Relaxed structures: CaIrIn4

Films of CaIrIn4 with (001) faces were cut to different thicknesses. Each has the bulk's composition, and bare surfaces. The in-plane lattice was held at the bulk's, and all atoms relaxed.

The (001) surface of CaIrIn4 (Pmma), 7.4 Å film, relaxed in r2SCAN:
12
Lattice="8.7089 0 0 0 4.2674 0 0 0 18.963" pbc="T T F"
Ca 2.177 0 6.676
In 4.946 2.134 6.916
In 8.118 2.134 6.916
Ir 6.532 0 7.957
In 2.177 2.134 9.139
In 0 0 9.481
In 4.354 0 9.481
In 6.532 2.134 9.824
Ir 2.177 0 11.006
In 0.591 2.134 12.047
In 3.763 2.134 12.047
Ca 6.532 0 12.287

The (001) surface of CaIrIn4 (Pmma), 7.4 Å film, relaxed in PBEsol:
12
Lattice="8.6657 0 0 0 4.2212 0 0 0 18.963" pbc="T T F"
Ca 2.166 0 6.704
In 4.903 2.111 6.942
In 8.096 2.111 6.942
Ir 6.499 0 7.951
In 2.166 2.111 9.129
In 0 0 9.481
In 4.333 0 9.481
In 6.499 2.111 9.834
Ir 2.166 0 11.012
In 0.57 2.111 12.021
In 3.763 2.111 12.021
Ca 6.499 0 12.259

The (001) surface of CaIrIn4 (Pmma), 14.9 Å film, relaxed in r2SCAN:
24
Lattice="8.7089 0 0 0 4.2674 0 0 0 26.3925" pbc="T T F"
Ca 2.177 0 6.641
In 4.96 2.134 6.892
In 8.103 2.134 6.892
Ir 6.532 0 7.966
In 2.177 2.134 9.029
In 0.008 0 9.414
In 4.347 0 9.414
In 6.532 2.134 9.865
Ir 2.177 0 10.935
In 0.546 2.134 11.806
In 3.808 2.134 11.806
Ca 6.532 0 12.47
Ca 2.177 0 13.923
In 4.901 2.134 14.586
In 8.163 2.134 14.586
Ir 6.532 0 15.457
In 2.177 2.134 16.527
In 4.362 0 16.978
In 8.701 0 16.978
In 6.532 2.134 17.363
Ir 2.177 0 18.427
In 0.606 2.134 19.5
In 3.749 2.134 19.5
Ca 6.532 0 19.752

The (001) surface of CaIrIn4 (Pmma), 14.9 Å film, relaxed in PBEsol:
24
Lattice="8.6657 0 0 0 4.2212 0 0 0 26.3925" pbc="T T F"
Ca 2.166 0 6.691
In 4.917 2.111 6.941
In 8.082 2.111 6.941
Ir 6.499 0 7.98
In 2.166 2.111 9.045
In 0.008 0 9.434
In 4.325 0 9.434
In 6.499 2.111 9.89
Ir 2.166 0 10.955
In 0.536 2.111 11.822
In 3.796 2.111 11.822
Ca 6.499 0 12.467
Ca 2.166 0 13.926
In 4.869 2.111 14.57
In 8.129 2.111 14.57
Ir 6.499 0 15.437
In 2.166 2.111 16.502
In 4.341 0 16.958
In 8.658 0 16.958
In 6.499 2.111 17.347
Ir 2.166 0 18.413
In 0.584 2.111 19.452
In 3.749 2.111 19.452
Ca 6.499 0 19.701

The (001) surface of CaIrIn4 (Pmma), 22.3 Å film, relaxed in r2SCAN:
36
Lattice="8.7089 0 0 0 4.2674 0 0 0 33.822" pbc="T T F"
Ca 2.177 0 6.628
In 4.963 2.134 6.866
In 8.1 2.134 6.866
Ir 6.532 0 7.93
In 2.177 2.134 9.004
In 0.002 0 9.394
In 4.353 0 9.394
In 6.532 2.134 9.838
Ir 2.177 0 10.91
In 0.546 2.134 11.787
In 3.809 2.134 11.787
Ca 6.532 0 12.436
Ca 2.177 0 13.897
In 4.922 2.134 14.566
In 8.141 2.134 14.566
Ir 6.532 0 15.459
In 2.177 2.134 16.405
In 0 0 16.911
In 4.354 0 16.911
In 6.532 2.134 17.417
Ir 2.177 0 18.363
In 0.568 2.134 19.256
In 3.787 2.134 19.256
Ca 6.532 0 19.925
Ca 2.177 0 21.386
In 4.9 2.134 22.035
In 8.163 2.134 22.035
Ir 6.532 0 22.912
In 2.177 2.134 23.984
In 4.356 0 24.428
In 8.707 0 24.428
In 6.532 2.134 24.818
Ir 2.177 0 25.892
In 0.609 2.134 26.956
In 3.746 2.134 26.956
Ca 6.532 0 27.194

The (001) surface of CaIrIn4 (Pmma), 22.3 Å film, relaxed in PBEsol:
36
Lattice="8.6657 0 0 0 4.2212 0 0 0 33.822" pbc="T T F"
Ca 2.166 0 6.701
In 4.92 2.111 6.941
In 8.079 2.111 6.941
Ir 6.499 0 7.972
In 2.166 2.111 9.043
In 0.003 0 9.438
In 4.33 0 9.438
In 6.499 2.111 9.888
Ir 2.166 0 10.956
In 0.538 2.111 11.826
In 3.795 2.111 11.826
Ca 6.499 0 12.456
Ca 2.166 0 13.921
In 4.892 2.111 14.571
In 8.107 2.111 14.571
Ir 6.499 0 15.46
In 2.166 2.111 16.405
In 0 0 16.911
In 4.333 0 16.911
In 6.499 2.111 17.417
Ir 2.166 0 18.362
In 0.559 2.111 19.251
In 3.774 2.111 19.251
Ca 6.499 0 19.901
Ca 2.166 0 21.366
In 4.871 2.111 21.996
In 8.128 2.111 21.996
Ir 6.499 0 22.866
In 2.166 2.111 23.934
In 4.336 0 24.384
In 8.663 0 24.384
In 6.499 2.111 24.779
Ir 2.166 0 25.85
In 0.587 2.111 26.881
In 3.746 2.111 26.881
Ca 6.499 0 27.121
